Relaxed structures: MgAuSb

In MgAuSb, every Mg atom was replaced by Zn or Cd. Each began in the structure of MgAuSb, and the atoms and the lattice relaxed within its symmetry.

MgAuSb (P63mc), relaxed in r2SCAN (VASP):
{"group": "P6_3mc", "cell": {"a": 4.505, "c": 7.736}, "sites": [["Au", "2b", "1/3", "2/3", 0.1165], ["Mg", "2a", 0, 0, 0.0088], ["Sb", "2b", "1/3", "2/3", 0.7584]]}

MgAuSb (P63mc), relaxed in OFR2 (VASP):
{"group": "P6_3mc", "cell": {"a": 4.471, "c": 7.688}, "sites": [["Au", "2b", "1/3", "2/3", 0.1192], ["Mg", "2a", 0, 0, 0.0039], ["Sb", "2b", "1/3", "2/3", 0.7606]]}

ZnAuSb (P63mc), relaxed in r2SCAN (VASP):
{"group": "P6_3mc", "cell": {"a": 4.326, "c": 8.051}, "sites": [["Au", "2b", "1/3", "2/3", 0.111], ["Sb", "2b", "1/3", "2/3", 0.7699], ["Zn", "2a", 0, 0, 0.0028]]}

ZnAuSb (P63mc), relaxed in OFR2 (VASP):
{"group": "P6_3mc", "cell": {"a": 4.278, "c": 8.056}, "sites": [["Au", "2b", "1/3", "2/3", 0.1137], ["Sb", "2b", "1/3", "2/3", 0.7738], ["Zn", "2a", 0, 0, 0.4961]]}

CdAuSb (P63mc), relaxed in r2SCAN (VASP):
{"group": "P6_3mc", "cell": {"a": 4.51, "c": 8.082}, "sites": [["Au", "2b", "1/3", "2/3", 0.1257], ["Cd", "2a", 0, 0, 0.4854], ["Sb", "2b", "1/3", "2/3", 0.7726]]}

CdAuSb (P63mc), relaxed in OFR2 (VASP):
{"group": "P6_3mc", "cell": {"a": 4.468, "c": 8.05}, "sites": [["Au", "2b", "1/3", "2/3", 0.1262], ["Cd", "2a", 0, 0, 0.4845], ["Sb", "2b", "1/3", "2/3", 0.773]]}

CdAuSb (P63mc), held on the lattice of MgAuSb, relaxed in PBEsol (VASP):
{"group": "P6_3mc", "cell": {"a": 4.485, "c": 7.664}, "sites": [["Au", "2b", "1/3", "2/3", 0.1304], ["Cd", "2a", 0, 0, 0.4854], ["Sb", "2b", "1/3", "2/3", 0.768]]}

CdAuSb (P63mc), held on the lattice of MgAuSb, relaxed in r2SCAN (VASP):
{"group": "P6_3mc", "cell": {"a": 4.505, "c": 7.736}, "sites": [["Au", "2b", "1/3", "2/3", 0.1297], ["Cd", "2a", 0, 0, 0.4848], ["Sb", "2b", "1/3", "2/3", 0.7692]]}

CdAuSb (P63mc), held on the lattice of MgAuSb, relaxed in OFR2 (VASP):
{"group": "P6_3mc", "cell": {"a": 4.47, "c": 7.688}, "sites": [["Au", "2b", "1/3", "2/3", 0.1302], ["Cd", "2a", 0, 0, 0.484], ["Sb", "2b", "1/3", "2/3", 0.7695]]}
